Ag3P (Pmmn)

Ag3P was built from Ag3Sb (Pmmn) by replacing Sb by P.

How was it computed?
Our DFT code relaxed the cell in r2SCAN, with our DFT code's soft PAW datasets, plane waves to 500 eV, Gaussian smearing of 0.1 eV. A copy was also relaxed with PBEsol (our DFT code), the machine-learned potential MACE-MPA-0 and r2SCAN-L (VASP).

Computing times, on virtual CPUs of a shared AMD EPYC server
Method | k-points | One run
r2SCAN (our DFT code) | 7×6×7 | 56 s on 1 CPU
PBEsol (our DFT code) | 7×6×7 | 40 s on 1 CPU
rSCAN (VASP) | 7×6×7 | not given
r2SCAN-L (VASP) | 7×6×7 | not given
HSE06 (our DFT code) | 6×5×6 | 55 s on 4 CPUs
MACE-MPA-0 | n/a | under 1 s on 1 CPU
One run is the wall time to compute the 8-atom cell from scratch, at fixed geometry with those k-points, plus any analysis of its bands, orbitals and charges, which differs between methods.

A machine-learned potential finds that this structure, once disturbed, distorts and gains at least 70 meV per atom. The formation energy's elemental references include orthorhombic P. r2SCAN-L is an orbital-free form of r2SCAN, which takes the density's Laplacian in place of the kinetic energy density. The density of states is a broadened average over interpolated bands, and can be 20% or more from the value at the Fermi level itself.

Where are the atoms?
Orthorhombic, Pmmn (No. 59, origin choice 1), with a = 4.647 Å, b = 5.705 Å, c = 5.130 Å
Ag 2a (0, 0, 0.858), 4e (0, 0.249, 0.346)
P 2b (1/2, 0, 0.191)

What does the calculation predict?
Formation energy (eV/atom): r2SCAN gives 0.170, PBEsol gives 0.152, MACE-MPA-0 gives 0.191, r2SCAN-L gives 0.173
Volume per atom (Å³): r2SCAN gives 17.00, PBEsol gives 16.28, MACE-MPA-0 gives 17.43, r2SCAN-L gives 17.36
Bulk modulus (GPa): PBEsol gives 114
Density of states at E_F (states/eV per atom): r2SCAN gives 0.16, PBEsol gives 0.22, r2SCAN-L gives 0.19
Shear modulus (GPa): PBEsol gives 17
Debye temperature from elasticity (K): PBEsol gives 181

It has no band gap in r2SCAN. It has none in HSE06 either.

What is known of its stability?
At 0 K, r2SCAN finds it unstable, with imaginary vibration at the zone centre (down to 67i cm⁻¹). In r2SCAN it is unstable against its elements.